Relaxed structures: HfZrTa4

One point defect at a time was put into HfZrTa4: Hf-on-Zr antisite; Ta vacancy; Hf-on-Ta antisite. The perfect cell has 24 atoms. Its lattice was held, and the atoms relaxed.

A neutral Hf-on-Zr antisite in HfZrTa4 (F-43m), 24-atom cell, relaxed in r2SCAN (VASP):
{"group": "P-43m", "cell": {"a": 7.833}, "sites": [["Hf", "1a", 0, 0, 0], ["Hf", "4e", 0.2496, 0.2496, 0.7504], ["Ta", "4e", 0.3745, 0.3745, 0.3745], ["Ta", "12i", 0.1233, 0.1233, 0.3722], ["Zr", "3c", 0, 0.5, 0.5]]}

A neutral Hf-on-Zr antisite in HfZrTa4 (F-43m), 24-atom cell, relaxed in PBEsol (VASP):
{"group": "P-43m", "cell": {"a": 7.765}, "sites": [["Hf", "1a", 0, 0, 0], ["Hf", "4e", 0.2496, 0.2496, 0.7504], ["Ta", "4e", 0.3748, 0.3748, 0.3748], ["Ta", "12i", 0.1239, 0.1239, 0.3731], ["Zr", "3c", 0, 0.5, 0.5]]}

A neutral Ta vacancy in HfZrTa4 (F-43m), 24-atom cell, relaxed in r2SCAN (VASP):
{"group": "R3m", "cell": {"a": 11.077, "c": 13.567}, "sites": [["Hf", "3a", 0, 0, 0.005], ["Hf", "9b", 0.1775, 0.3551, 0.3266], ["Ta", "9b", 0.0828, 0.1656, 0.5104], ["Ta", "9b", 0.1654, 0.0827, 0.2416], ["Ta", "9b", 0.1671, 0.3341, 0.708], ["Ta", "18c", 0.0825, 0.4156, 0.5411], ["Zr", "3a", 0, 0, 0.7428], ["Zr", "9b", 0.0222, 0.5111, 0.757]]}

A neutral Ta vacancy in HfZrTa4 (F-43m), 24-atom cell, relaxed in PBEsol (VASP):
{"group": "R3m", "cell": {"a": 10.982, "c": 13.45}, "sites": [["Hf", "3a", 0, 0, 0.0062], ["Hf", "9b", 0.1778, 0.3556, 0.3269], ["Ta", "9b", 0.0828, 0.1656, 0.5104], ["Ta", "9b", 0.1653, 0.0827, 0.2412], ["Ta", "9b", 0.167, 0.3341, 0.7079], ["Ta", "18c", 0.082, 0.4152, 0.5412], ["Zr", "3a", 0, 0, 0.7422], ["Zr", "9b", 0.0223, 0.5112, 0.7567]]}

A neutral Hf-on-Ta antisite in HfZrTa4 (F-43m), 24-atom cell, relaxed in r2SCAN (VASP):
{"group": "R3m", "cell": {"a": 11.077, "c": 13.567}, "sites": [["Hf", "3a", 0, 0, 0.374], ["Hf", "3a", 0, 0, 0.9975], ["Hf", "9b", 0.1685, 0.337, 0.3337], ["Ta", "9b", 0.0009, 0.5004, 0.3753], ["Ta", "9b", 0.0828, 0.1655, 0.5485], ["Ta", "9b", 0.1657, 0.0829, 0.2004], ["Ta", "18c", 0.0831, 0.4162, 0.5422], ["Zr", "3a", 0, 0, 0.7537], ["Zr", "9b", 0.0014, 0.5007, 0.7494]]}

A neutral Hf-on-Ta antisite in HfZrTa4 (F-43m), 24-atom cell, relaxed in PBEsol (VASP):
{"group": "R3m", "cell": {"a": 10.982, "c": 13.45}, "sites": [["Hf", "3a", 0, 0, 0.3748], ["Hf", "3a", 0, 0, 0.9983], ["Hf", "9b", 0.1681, 0.3362, 0.3335], ["Ta", "9b", 0.0002, 0.5001, 0.3751], ["Ta", "9b", 0.0832, 0.1663, 0.5468], ["Ta", "9b", 0.1663, 0.0831, 0.203], ["Ta", "18c", 0.0835, 0.4167, 0.5418], ["Zr", "3a", 0, 0, 0.7522], ["Zr", "9b", 0.0017, 0.5008, 0.7497]]}
